Crystal record: MgZnCdSe2Te (Cm)

MgZnCdSe2Te was built from BeZn2Se2Te (P3m1; itself made from ZnSe by substitution) by replacing Be by Mg, then replacing 50% of the Zn by Cd in an ordered pattern.

Our DFT code relaxed the cell in HSE06, with our DFT code's soft PAW datasets, plane waves to 420 eV, Gaussian smearing of 0.02 eV, and energies, forces and stresses corrected to twice the k-points along each axis by r2SCAN's change. That geometry also served for optB88-vdW+U (VASP; U = 5 eV on Zn d). A copy was also relaxed with r2SCAN (our DFT code).

Computing times, on virtual CPUs of a shared AMD EPYC server
Method | k-points | One run
HSE06 (our DFT code) | 3×3×3 | 2 min on 2 CPUs
r2SCAN (our DFT code) | 6×6×6 | 3.4 min on 2 CPUs
optB88-vdW+U (VASP) | 6×6×6 | not given
SCAN+rVV10 (VASP) | 6×6×6 | not given
r2SCAN+rVV10 (our DFT code) | 6×6×6 | 1.8 min on 2 CPUs
HISS (our DFT code) | 4×4×4 | 87 s on 6 CPUs
G0W0@PBEsol (VASP) | 3×2×3 | not given
One run is the wall time to compute the 12-atom cell from scratch, at fixed geometry with those k-points, plus any analysis of its bands, orbitals and charges, which differs between methods. Semilocal runs correct the energies, forces and stresses of HSE06 (our DFT code) and HISS (our DFT code) for a coarse k-mesh, and a single run's time leaves them out.

Spin-orbit coupling is left out of the properties listed below, though the crystal holds Te. The HSE06 k-mesh is coarse, which can put its gap about 0.1 eV off.

data_MgZnCdSe2Te
_symmetry_space_group_name_H-M 'Cm'
_symmetry_Int_Tables_number 8
_cell_length_a 22.405
_cell_length_b 4.289
_cell_length_c 7.464
_cell_angle_alpha 90
_cell_angle_beta 109.16
_cell_angle_gamma 90
loop_
_atom_site_label
_atom_site_fract_x
_atom_site_fract_y
_atom_site_fract_z
Mg1 0.1738 0 0.8324
Mg2 0.6757 0 0.351
Cd1 0.9941 0 0.9927
Zn1 0.4913 0 0.4935
Cd2 0.8334 0 0.1692
Zn2 0.3349 0 0.666
Se1 0.9585 0 0.3052
Se2 0.4515 0 0.7709
Se3 0.2953 0 0.9442
Se4 0.7972 0 0.4801
Te1 0.1273 0 0.1262
Te2 0.6171 0 0.6187

Property | HSE06 | r2SCAN | optB88-vdW+U
Band gap (eV) | 1.54 | 1.11 | 0.56
Formation energy (eV/atom) | −0.870 | −0.862 | n/a
Volume per atom (Å³) | 28.23 | 28.02 | n/a
Harmonic-mean electron mass (m_e) | n/a | 0.132 | 0.095

In HSE06 the gap is direct in this ordered cell. Local-orbital WC in the program SIESTA disagrees on the formation energy, giving −0.642 eV/atom.

At 0 K, HSE06 finds no imaginary vibration at the zone centre.